Computed properties of ZrW5N6 (P-31m)

This crystal was derived from HfMo5N6 (P-31m; itself made from MoN by substitution) by replacing Mo by W, then replacing Hf by Zr.

Method
Structure relaxed by PBE in a DFT program. Relaxed separately: the machine-learned potential PET-OMat-S and r2SCAN.

Computing times, on virtual CPUs of a shared Intel Xeon (Granite Rapids) server
Method | k-points | One run
PBE | 8×8×6 | 87 s on 1 CPU
r2SCAN | 8×8×6 | 41 s on 1 CPU
PET-OMat-S | n/a | under 1 s on 1 CPU
One run is the wall time to compute the 12-atom cell from scratch, at fixed geometry with those k-points, plus any analysis of its bands, orbitals and charges, which differs between methods.

The density of states is a broadened average over interpolated bands, and can be 20% or more from the value at the Fermi level itself.

Structure
data_ZrW5N6
_symmetry_space_group_name_H-M 'P-31m'
_symmetry_Int_Tables_number 162
_cell_length_a 4.999
_cell_length_b 4.999
_cell_length_c 5.822
_cell_angle_alpha 90
_cell_angle_beta 90
_cell_angle_gamma 120
loop_
_atom_site_label
_atom_site_fract_x
_atom_site_fract_y
_atom_site_fract_z
N1 0 0.3395 0.2442
W1 0 0 0
W2 0.3333 0.6667 0
W3 0.3333 0.6667 0.5
Zr1 0 0 0.5

Properties
Property | PBE | PET-OMat-S | r2SCAN
Formation energy (eV/atom) | −0.374 | −0.462 | −0.465
Volume per atom (Å³) | 10.50 | 10.52 | 10.36
Bulk modulus (GPa) | n/a | 348 | n/a
Density of states within 0.4 eV of E_F (states/eV per atom) | 0.43 | n/a | 0.41
Highest phonon at Γ (cm⁻¹) | 578 | 582 | n/a

It has no band gap in PBE, and the states at the Fermi level are mainly W d.

Stability
At 0 K, PBE finds no imaginary vibration at the zone centre, though PET-OMat-S finds it unstable, with imaginary vibration in a supercell of 48 atoms (down to 71i cm⁻¹).